CoCu2Al3 (Fmm2)

The starting structure is that of Al2Cu (I4/mcm), with 1/4 of the Al replaced by Co in one ordered arrangement.

We optimised the atoms and lattice with plane-wave PBEsol in VASP, keeping the symmetry. We then ran LAK (VASP) on the result. For comparison we relaxed it with the machine-learned potential SevenNet-l3i5.

Computing times, on virtual CPUs of a shared server
Method | k-points | One run
PBEsol (VASP) | 10×10×10 | 3.2 min on 1 CPU
LAK (VASP) | 10×10×10 | 8.4 min on 4 CPUs
SevenNet-l3i5 | n/a | under 1 s on 1 CPU
One run is the wall time to compute the 6-atom cell from scratch, at fixed geometry with those k-points, plus any analysis of its bands, orbitals and charges, which differs between methods.

A machine-learned potential finds that this structure, once disturbed, distorts and gains at least 21 meV per atom. The density of states is a broadened average over interpolated bands, and can be 20% or more from the value at the Fermi level itself. The properties listed below are for a state with no moment on Co.

The crystal is orthorhombic (Fmm2). Its primitive cell in extended XYZ format, in Å:
6
Lattice="0 4.4495 3.8427 2.3417 0 3.8427 2.3417 4.4495 0" pbc="T T T"
Al 2.342 7.598 3.927
Al 2.342 1.301 3.927
Al 2.342 4.449 5.083
Co 2.342 4.449 2.222
Cu 1.171 2.225 2.027
Cu 3.513 6.674 5.87

Property | Method and value
Formation energy (eV/atom) | PBEsol gives −0.112, SevenNet-l3i5 gives −0.180
Volume per atom (Å³) | PBEsol gives 13.35, SevenNet-l3i5 gives 13.43
Density of states at E_F (states/eV per atom) | PBEsol gives 0.49, LAK gives 0.41

It has no band gap in PBEsol. The force field EAM has no result, as it relaxes the crystal to another structure.

At 0 K, SevenNet-l3i5 finds it unstable against strain.